Relaxed structures: Nb4VC2N3

One point defect at a time was put into Nb4VC2N3: C vacancy (next to 3 Nb and 3 V); N vacancy (site 3 of 3); Nb vacancy (site 4 of 4). The perfect cell has 40 atoms. Its lattice was held, and the atoms relaxed.

Nb4VC2N3 (P3m1), relaxed in r2SCAN:
{"group": "P3m1", "cell": {"a": 2.959, "c": 14.087}, "sites": [["C", "1c", "2/3", "1/3", 0.2006], ["C", "1c", "2/3", "1/3", 0.7901], ["N", "1c", "2/3", "1/3", 0.4063], ["N", "1c", "2/3", "1/3", 0.6055], ["N", "1c", "2/3", "1/3", 0.9959], ["Nb", "1a", 0, 0, 0.0994], ["Nb", "1a", 0, 0, 0.3013], ["Nb", "1a", 0, 0, 0.5065], ["Nb", "1a", 0, 0, 0.8932], ["V", "1a", 0, 0, 0.7012]]}

Nb4VC2N3 (P3m1), relaxed in PBEsol:
{"group": "P3m1", "cell": {"a": 2.937, "c": 14.018}, "sites": [["C", "1c", "2/3", "1/3", 0.2006], ["C", "1c", "2/3", "1/3", 0.7903], ["N", "1c", "2/3", "1/3", 0.4062], ["N", "1c", "2/3", "1/3", 0.6057], ["N", "1c", "2/3", "1/3", 0.996], ["Nb", "1a", 0, 0, 0.099], ["Nb", "1a", 0, 0, 0.3016], ["Nb", "1a", 0, 0, 0.5064], ["Nb", "1a", 0, 0, 0.8934], ["V", "1a", 0, 0, 0.7006]]}

Nb4VC2N3 (P3m1), relaxed in r2SCAN+D3(BJ):
{"group": "P3m1", "cell": {"a": 2.946, "c": 14.055}, "sites": [["C", "1b", "1/3", "2/3", 0.21], ["C", "1b", "1/3", "2/3", 0.7994], ["N", "1b", "1/3", "2/3", 0.0041], ["N", "1b", "1/3", "2/3", 0.3943], ["N", "1b", "1/3", "2/3", 0.5937], ["Nb", "1a", 0, 0, 0.1068], ["Nb", "1a", 0, 0, 0.4935], ["Nb", "1a", 0, 0, 0.6987], ["Nb", "1a", 0, 0, 0.9007], ["V", "1a", 0, 0, 0.2988]]}

A neutral C vacancy (next to 3 Nb and 3 V) in Nb4VC2N3 (P3m1), 40-atom cell, relaxed in r2SCAN:
{"group": "P3m1", "cell": {"a": 5.917, "c": 14.087}, "sites": [["C", "1a", 0, 0, 0.7995], ["C", "3d", 0.0024, 0.5012, 0.2093], ["C", "3d", 0.5001, 0.0003, 0.7995], ["N", "1a", 0, 0, 0.0048], ["N", "1a", 0, 0, 0.3866], ["N", "1a", 0, 0, 0.5934], ["N", "3d", 0.0002, 0.5001, 0.5938], ["N", "3d", 0.0025, 0.5013, 0.0045], ["N", "3d", 0.0035, 0.5018, 0.3949], ["Nb", "1c", "2/3", "1/3", 0.1068], ["Nb", "1c", "2/3", "1/3", 0.4946], ["Nb", "1c", "2/3", "1/3", 0.699], ["Nb", "1c", "2/3", "1/3", 0.9001], ["Nb", "3d", 0.1663, 0.3325, 0.9006], ["Nb", "3d", 0.1663, 0.3326, 0.4939], ["Nb", "3d", 0.1667, 0.3333, 0.6988], ["Nb", "3d", 0.1685, 0.337, 0.1051], ["V", "1c", "2/3", "1/3", 0.2994], ["V", "3d", 0.1759, 0.3518, 0.3017]]}

A neutral C vacancy (next to 3 Nb and 3 V) in Nb4VC2N3 (P3m1), 40-atom cell, relaxed in PBEsol:
{"group": "P3m1", "cell": {"a": 5.873, "c": 14.018}, "sites": [["C", "1a", 0, 0, 0.7995], ["C", "3d", 0.0027, 0.5014, 0.2092], ["C", "3d", 0.5001, 0.0003, 0.7996], ["N", "1a", 0, 0, 0.0049], ["N", "1a", 0, 0, 0.3871], ["N", "1a", 0, 0, 0.5936], ["N", "3d", 0.0002, 0.5001, 0.5938], ["N", "3d", 0.0027, 0.5014, 0.0045], ["N", "3d", 0.0034, 0.5017, 0.3946], ["Nb", "1c", "2/3", "1/3", 0.1066], ["Nb", "1c", "2/3", "1/3", 0.4946], ["Nb", "1c", "2/3", "1/3", 0.6986], ["Nb", "1c", "2/3", "1/3", 0.9005], ["Nb", "3d", 0.1663, 0.3325, 0.4938], ["Nb", "3d", 0.1663, 0.3326, 0.901], ["Nb", "3d", 0.1667, 0.3333, 0.6985], ["Nb", "3d", 0.1683, 0.3367, 0.105], ["V", "1c", "2/3", "1/3", 0.3], ["V", "3d", 0.1743, 0.3486, 0.3018]]}

A neutral C vacancy (next to 3 Nb and 3 V) in Nb4VC2N3 (P3m1), 40-atom cell, relaxed in r2SCAN+D3(BJ):
{"group": "P3m1", "cell": {"a": 5.891, "c": 14.055}, "sites": [["C", "1a", 0, 0, 0.7995], ["C", "3d", 0.0022, 0.5011, 0.2094], ["C", "3d", 0.5001, 0.0002, 0.7996], ["N", "1a", 0, 0, 0.0048], ["N", "1a", 0, 0, 0.3865], ["N", "1a", 0, 0, 0.5934], ["N", "3d", 0.0002, 0.5001, 0.5938], ["N", "3d", 0.0024, 0.5012, 0.0045], ["N", "3d", 0.0033, 0.5017, 0.3947], ["Nb", "1c", "2/3", "1/3", 0.1068], ["Nb", "1c", "2/3", "1/3", 0.4945], ["Nb", "1c", "2/3", "1/3", 0.6989], ["Nb", "1c", "2/3", "1/3", 0.9002], ["Nb", "3d", 0.1663, 0.3326, 0.9007], ["Nb", "3d", 0.1663, 0.3326, 0.4938], ["Nb", "3d", 0.1667, 0.3333, 0.6988], ["Nb", "3d", 0.1683, 0.3366, 0.1052], ["V", "1c", "2/3", "1/3", 0.2994], ["V", "3d", 0.1753, 0.3506, 0.3016]]}

A neutral N vacancy (site 3 of 3) in Nb4VC2N3 (P3m1), 40-atom cell, relaxed in r2SCAN:
{"group": "P3m1", "cell": {"a": 5.917, "c": 14.087}, "sites": [["C", "1a", 0, 0, 0.2172], ["C", "1a", 0, 0, 0.7995], ["C", "3d", 0.0001, 0.5001, 0.7994], ["C", "3d", 0.0024, 0.5012, 0.2087], ["N", "1a", 0, 0, 0.0043], ["N", "1a", 0, 0, 0.5932], ["N", "3d", 0.001, 0.5005, 0.5938], ["N", "3d", 0.0017, 0.5008, 0.3947], ["N", "3d", 0.5001, 0.0003, 0.004], ["Nb", "1c", "2/3", "1/3", 0.1053], ["Nb", "1c", "2/3", "1/3", 0.4933], ["Nb", "1c", "2/3", "1/3", 0.6993], ["Nb", "1c", "2/3", "1/3", 0.9004], ["Nb", "3d", 0.1661, 0.3322, 0.1065], ["Nb", "3d", 0.1663, 0.3326, 0.6989], ["Nb", "3d", 0.1667, 0.3333, 0.9007], ["Nb", "3d", 0.1683, 0.3367, 0.4948], ["V", "1c", "2/3", "1/3", 0.2991], ["V", "3d", 0.1737, 0.3474, 0.2966]]}

A neutral N vacancy (site 3 of 3) in Nb4VC2N3 (P3m1), 40-atom cell, relaxed in PBEsol:
{"group": "P3m1", "cell": {"a": 5.873, "c": 14.018}, "sites": [["C", "1a", 0, 0, 0.2162], ["C", "1a", 0, 0, 0.7995], ["C", "3d", 0.0001, 0.5001, 0.7993], ["C", "3d", 0.0025, 0.5012, 0.2087], ["N", "1a", 0, 0, 0.0042], ["N", "1a", 0, 0, 0.5929], ["N", "3d", 0.0014, 0.5007, 0.5938], ["N", "3d", 0.0015, 0.5007, 0.3945], ["N", "3d", 0.5001, 0.0002, 0.004], ["Nb", "1c", "2/3", "1/3", 0.1052], ["Nb", "1c", "2/3", "1/3", 0.4935], ["Nb", "1c", "2/3", "1/3", 0.699], ["Nb", "1c", "2/3", "1/3", 0.9008], ["Nb", "3d", 0.166, 0.332, 0.1064], ["Nb", "3d", 0.1663, 0.3326, 0.6985], ["Nb", "3d", 0.1667, 0.3334, 0.901], ["Nb", "3d", 0.1682, 0.3364, 0.4947], ["V", "1c", "2/3", "1/3", 0.2997], ["V", "3d", 0.173, 0.346, 0.2974]]}

A neutral N vacancy (site 3 of 3) in Nb4VC2N3 (P3m1), 40-atom cell, relaxed in r2SCAN+D3(BJ):
{"group": "P3m1", "cell": {"a": 5.891, "c": 14.055}, "sites": [["C", "1a", 0, 0, 0.2173], ["C", "1a", 0, 0, 0.7995], ["C", "3d", 0.0001, 0.5001, 0.7994], ["C", "3d", 0.0023, 0.5011, 0.2089], ["N", "1a", 0, 0, 0.0043], ["N", "1a", 0, 0, 0.5932], ["N", "3d", 0.001, 0.5005, 0.5937], ["N", "3d", 0.0015, 0.5007, 0.3945], ["N", "3d", 0.5001, 0.0002, 0.0041], ["Nb", "1c", "2/3", "1/3", 0.1053], ["Nb", "1c", "2/3", "1/3", 0.4932], ["Nb", "1c", "2/3", "1/3", 0.6992], ["Nb", "1c", "2/3", "1/3", 0.9005], ["Nb", "3d", 0.1661, 0.3321, 0.1065], ["Nb", "3d", 0.1663, 0.3326, 0.6988], ["Nb", "3d", 0.1667, 0.3334, 0.9007], ["Nb", "3d", 0.1682, 0.3363, 0.4946], ["V", "1c", "2/3", "1/3", 0.2991], ["V", "3d", 0.1733, 0.3466, 0.2968]]}

A neutral Nb vacancy (site 4 of 4) in Nb4VC2N3 (P3m1), 40-atom cell, relaxed in r2SCAN:
{"group": "P3m1", "cell": {"a": 5.917, "c": 14.087}, "sites": [["C", "1a", 0, 0, 0.2064], ["C", "1a", 0, 0, 0.7973], ["C", "3d", 0.0245, 0.5123, 0.2131], ["C", "3d", 0.5011, 0.0021, 0.8017], ["N", "1a", 0, 0, 0.0056], ["N", "1a", 0, 0, 0.3961], ["N", "1a", 0, 0, 0.5939], ["N", "3d", 0.0209, 0.5104, 0.0024], ["N", "3d", 0.5007, 0.0014, 0.5938], ["N", "3d", 0.501, 0.002, 0.3932], ["Nb", "1c", "2/3", "1/3", 0.4919], ["Nb", "1c", "2/3", "1/3", 0.7011], ["Nb", "1c", "2/3", "1/3", 0.9103], ["Nb", "3d", 0.1655, 0.3309, 0.9014], ["Nb", "3d", 0.1668, 0.3336, 0.4931], ["Nb", "3d", 0.1671, 0.3342, 0.6992], ["Nb", "3d", 0.1744, 0.3488, 0.1054], ["V", "1c", "2/3", "1/3", 0.2886], ["V", "3d", 0.1638, 0.3276, 0.2975]]}

A neutral Nb vacancy (site 4 of 4) in Nb4VC2N3 (P3m1), 40-atom cell, relaxed in PBEsol:
{"group": "P3m1", "cell": {"a": 5.873, "c": 14.018}, "sites": [["C", "1a", 0, 0, 0.2066], ["C", "1a", 0, 0, 0.7973], ["C", "3d", 0.0257, 0.5129, 0.2127], ["C", "3d", 0.5012, 0.0023, 0.8016], ["N", "1a", 0, 0, 0.0054], ["N", "1a", 0, 0, 0.3961], ["N", "1a", 0, 0, 0.5939], ["N", "3d", 0.0206, 0.5103, 0.0021], ["N", "3d", 0.5008, 0.0016, 0.5938], ["N", "3d", 0.5011, 0.0021, 0.3929], ["Nb", "1c", "2/3", "1/3", 0.492], ["Nb", "1c", "2/3", "1/3", 0.7005], ["Nb", "1c", "2/3", "1/3", 0.9104], ["Nb", "3d", 0.1658, 0.3316, 0.9017], ["Nb", "3d", 0.1668, 0.3335, 0.4932], ["Nb", "3d", 0.167, 0.3341, 0.6988], ["Nb", "3d", 0.1735, 0.347, 0.1055], ["V", "1c", "2/3", "1/3", 0.2899], ["V", "3d", 0.1647, 0.3294, 0.2982]]}

A neutral Nb vacancy (site 4 of 4) in Nb4VC2N3 (P3m1), 40-atom cell, relaxed in r2SCAN+D3(BJ):
{"group": "P3m1", "cell": {"a": 5.891, "c": 14.055}, "sites": [["C", "1a", 0, 0, 0.2065], ["C", "1a", 0, 0, 0.7973], ["C", "3d", 0.0236, 0.5118, 0.213], ["C", "3d", 0.5011, 0.0022, 0.8018], ["N", "1a", 0, 0, 0.0057], ["N", "1a", 0, 0, 0.3958], ["N", "1a", 0, 0, 0.5939], ["N", "3d", 0.02, 0.51, 0.0026], ["N", "3d", 0.5007, 0.0015, 0.5938], ["N", "3d", 0.501, 0.002, 0.3929], ["Nb", "1c", "2/3", "1/3", 0.4919], ["Nb", "1c", "2/3", "1/3", 0.701], ["Nb", "1c", "2/3", "1/3", 0.9104], ["Nb", "3d", 0.1655, 0.331, 0.9014], ["Nb", "3d", 0.1668, 0.3336, 0.4931], ["Nb", "3d", 0.1671, 0.3342, 0.6991], ["Nb", "3d", 0.1741, 0.3482, 0.1055], ["V", "1c", "2/3", "1/3", 0.2886], ["V", "3d", 0.1638, 0.3276, 0.2976]]}
